Computed properties of KEuNi2As2 (P-3m1)

KEuNi2As2 was built from KEuPt2As2 (P-3m1; itself made from SrPtAs by substitution) by replacing Pt by Ni.

Method
Structure relaxed by PBEsol in the program VASP. Relaxed separately: the machine-learned potential PET-OMat-S.

Computing times, on virtual CPUs of a shared server
Method | k-points | One run
PBEsol (VASP) | 9×9×4 | 3.4 min on 12 CPUs
PET-OMat-S | n/a | under 1 s on 1 CPU
One run is the wall time to compute the 6-atom cell from scratch, at fixed geometry with those k-points, plus any analysis of its bands, orbitals and charges, which differs between methods.

The density of states is a broadened average over interpolated bands, and can be 20% or more from the value at the Fermi level itself. The orbitals' densities at the program's own Fermi level add up to more than the PBEsol density of states. Two such values in three are over 10% too low, and some by half. PBEsol: Without U the 4f levels lie too near the Fermi level. The spins were started parallel, and another order may lie lower.

Structure
The crystal is trigonal (P-3m1). Its primitive cell in extended XYZ format, in Å:
6
Lattice="3.9855 0 0 -1.9928 3.4516 0 0 0 9.2589" pbc="T T T"
K 0 0 0
As 0 2.301 6.68
As 1.993 1.151 2.579
Eu 0 0 4.629
Ni 0 2.301 2.592
Ni 1.993 1.151 6.667

Properties
Property | PBEsol | PET-OMat-S
Formation energy (eV/atom) | −0.585 | −0.568
Spin moment per atom (μB) | 0.96 | n/a
Volume per atom (Å³) | 21.23 | 22.24
Bulk modulus (GPa) | n/a | 49
Density of states at E_F (states/eV per atom) | 1.17 | n/a

It has no band gap in PBEsol, and the states at the Fermi level are mainly Eu f and Ni d.

Stability
At 0 K, PET-OMat-S finds no imaginary vibration in a supercell of 24 atoms.